Relaxed structures: Ti2InN

Biaxial strain was applied to Ti2InN in the (10-10) plane. Positive strain is tensile. The atoms and the rest of the lattice relaxed, so that the only stress is the imposed one.

Ti2InN (P63/mmc), -0.8% biaxial strain in the (10-10) plane, relaxed in r2SCAN (VASP):
{"group": "Cmcm", "cell": {"a": 3.049, "b": 5.352, "c": 13.926}, "sites": [["In", "4c", 0, 0.3357, 0.25], ["N", "4a", 0, 0, 0], ["Ti", "8f", 0, 0.3329, 0.5801]]}

Ti2InN (P63/mmc), -0.8% biaxial strain in the (10-10) plane, relaxed in PBEsol (VASP):
{"group": "Cmcm", "cell": {"a": 3.029, "b": 5.321, "c": 13.784}, "sites": [["In", "4c", 0, 0.3361, 0.25], ["N", "4a", 0, 0, 0], ["Ti", "8f", 0, 0.3326, 0.5795]]}

Ti2InN (P63/mmc), +0.8% biaxial strain in the (10-10) plane, relaxed in r2SCAN (VASP):
{"group": "Cmcm", "cell": {"a": 3.098, "b": 5.296, "c": 14.15}, "sites": [["In", "4c", 0, 0.3313, 0.75], ["N", "4a", 0, 0, 0], ["Ti", "8f", 0, 0.3337, 0.0796]]}

Ti2InN (P63/mmc), +0.8% biaxial strain in the (10-10) plane, relaxed in PBEsol (VASP):
{"group": "Cmcm", "cell": {"a": 3.078, "b": 5.261, "c": 14.006}, "sites": [["In", "4c", 0, 0.3309, 0.75], ["N", "4a", 0, 0, 0], ["Ti", "8f", 0, 0.334, 0.079]]}

Ti2InN (P63/mmc), +1.6% biaxial strain in the (10-10) plane, relaxed in r2SCAN (VASP):
{"group": "Cmcm", "cell": {"a": 3.122, "b": 5.273, "c": 14.263}, "sites": [["In", "4c", 0, 0.3295, 0.75], ["N", "4a", 0, 0, 0], ["Ti", "8f", 0, 0.334, 0.0792]]}

Ti2InN (P63/mmc), +1.6% biaxial strain in the (10-10) plane, relaxed in PBEsol (VASP):
{"group": "Cmcm", "cell": {"a": 3.103, "b": 5.235, "c": 14.117}, "sites": [["In", "4c", 0, 0.3288, 0.75], ["N", "4a", 0, 0, 0], ["Ti", "8f", 0, 0.3346, 0.0787]]}

Ti2InN (P63/mmc), +1.6% biaxial strain in the (10-10) plane, other dimensions held, relaxed in r2SCAN (VASP):
{"group": "Cmcm", "cell": {"a": 3.122, "b": 5.323, "c": 14.263}, "sites": [["In", "4c", 0, 0.3311, 0.75], ["N", "4a", 0, 0, 0], ["Ti", "8f", 0, 0.3337, 0.0789]]}

Ti2InN (P63/mmc), +1.6% biaxial strain in the (10-10) plane, other dimensions held, relaxed in PBEsol (VASP):
{"group": "Cmcm", "cell": {"a": 3.103, "b": 5.289, "c": 14.117}, "sites": [["In", "4c", 0, 0.3307, 0.75], ["N", "4a", 0, 0, 0], ["Ti", "8f", 0, 0.3341, 0.0782]]}
